Relaxed structures: Co4Ni

Films of Co4Ni with (010) faces were cut to different thicknesses. Each has the bulk's composition, and bare surfaces. The in-plane lattice was held at the bulk's, and all atoms relaxed.

The (010) surface of Co4Ni (Immm), 3.5 Å film, spin-polarized, relaxed in PBEsol:
10
Lattice="12.2217 0 0 0 2.443 0 0 0 14.7428" pbc="T T F"
Co 3.641 1.222 6.548
Ni 6.111 1.222 6.491
Co 8.581 1.222 6.548
Co 1.22 1.222 6.627
Co 11.002 1.222 6.627
Co 4.891 0 8.116
Co 7.331 0 8.116
Co 2.47 0 8.195
Co 9.752 0 8.195
Ni 0 0 8.252

The (010) surface of Co4Ni (Immm), 5.2 Å film, spin-polarized, relaxed in PBEsol:
15
Lattice="12.2217 0 0 0 2.443 0 0 0 16.4857" pbc="T T F"
Co 1.223 1.222 6.517
Co 3.647 1.222 6.547
Co 8.574 1.222 6.547
Co 10.999 1.222 6.517
Ni 6.111 1.222 6.581
Ni 0 0 8.243
Co 2.426 0 8.243
Co 4.846 0 8.243
Co 7.375 0 8.243
Co 9.796 0 8.243
Co 3.647 1.222 9.939
Ni 6.111 1.222 9.904
Co 8.574 1.222 9.939
Co 1.223 1.222 9.969
Co 10.999 1.222 9.969

The (010) surface of Co4Ni (Immm), 7.0 Å film, spin-polarized, relaxed in PBEsol:
20
Lattice="12.2217 0 0 0 2.443 0 0 0 18.2285" pbc="T T F"
Co 3.635 1.222 6.548
Co 8.587 1.222 6.548
Co 1.223 1.222 6.563
Ni 6.111 1.222 6.554
Co 10.999 1.222 6.563
Co 2.435 0 8.236
Co 4.862 0 8.192
Co 7.36 0 8.192
Co 9.786 0 8.236
Ni 0 0 8.262
Co 1.249 1.222 10.037
Co 3.675 1.222 9.992
Ni 6.111 1.222 9.966
Co 8.546 1.222 9.992
Co 10.973 1.222 10.037
Ni 0 0 11.675
Co 2.476 0 11.681
Co 4.888 0 11.665
Co 7.334 0 11.665
Co 9.746 0 11.681
